Computed properties of SrBiFeZrO6 (R3)

This crystal was derived from SrBiFeTiO6 (R3) by replacing Ti by Zr.

How was it computed?
Our DFT code relaxed the cell in HSE06, with our DFT code's soft PAW datasets, plane waves to 420 eV, Gaussian smearing of 0.02 eV, and energies, forces and stresses corrected to twice the k-points along each axis by r2SCAN's change. That geometry also served for optB88-vdW+U (VASP; U = 3 eV on Ti d, U = 4 eV on Fe d). A copy was also relaxed with r2SCAN (our DFT code).

Computing times, on virtual CPUs of a shared AMD EPYC server
Method | k-points | One run
HSE06 (our DFT code) | 3×3×3 | 90 s on 1 CPU
r2SCAN (our DFT code) | 6×6×6 | 1.9 min on 1 CPU
optB88-vdW+U (VASP) | 6×6×6 | not given
MS2 (VASP) | 6×6×6 | not given
TASK (VASP) | 6×6×6 | not given
B1WC (VASP) | 3×3×3 | not given
PBEsol+DMFT (w2dynamics) | 8×8×8 | not given
One run is the wall time to compute the 10-atom cell from scratch, at fixed geometry with those k-points, plus any analysis of its bands, orbitals and charges, which differs between methods. Semilocal runs correct the energies, forces and stresses of HSE06 (our DFT code) for a coarse k-mesh, and a single run's time leaves them out. DMFT's k-points and times are for primitive cells, which can have fewer atoms, and one run covers its bands and all the iterations of its loop.

Spin-orbit coupling is left out of the properties listed below, though the crystal holds Bi. The HSE06 k-mesh is coarse, which can put its gap about 0.05 eV off. Bulk SrBiFeZrO6 was computed with parallel spins. At its relaxed geometry under PBEsol, the lower of two antiparallel starts ends about 25 meV per magnetic atom lower, so the moment, gap and stability given are not the ground state's.

Where are the atoms?
{"space_group": "R3 (No. 146, hexagonal axes)", "abc_angstrom": [5.685, 5.685, 14.241], "angles": [90, 90, 120], "sites": [["O", "9b", 0.0183, 0.5683, 0.0252], ["O", "9b", 0.3433, 0.1032, 0.1809], ["Zr", "3a", 0, 0, 0.2509], ["Fe", "3a", 0, 0, 0.7607], ["Sr", "3a", 0, 0, 0.996], ["Bi", "3a", 0, 0, 0.4709]]}

What does the calculation predict?
Property | HSE06 | r2SCAN | optB88-vdW+U
Band gap (eV) | 3.59 | 1.73 | 2.18
Formation energy (eV/atom) | −2.384 | −2.492 | n/a
Spin moment per atom (μB) | 0.50 | 0.50 | 0.50
Volume per atom (Å³) | 13.29 | 13.31 | n/a

MS2 in the program VASP disagrees on the spin moment per atom, giving 0.10 μB. PBEsol in our DFT code disagrees on the band gap, giving 0.66 eV. Dynamical mean-field theory (PBEsol+DMFT in w2dynamics; U = 7.2 eV and J = 0.82 eV on Fe d; a static U of 8 eV on O p) describes the paramagnet at 600 K. Such results depend on U and J, and a gap is typically 0.6 eV off. The paramagnet is an insulator, whose states are 41% Fe d just below the gap and 4% just above. It has a gap of about 3.7 eV and unscreened d moments of up to 4.7 μB.

What is known of its stability?
At 0 K, PBEsol in our DFT code finds no imaginary vibration at the zone centre.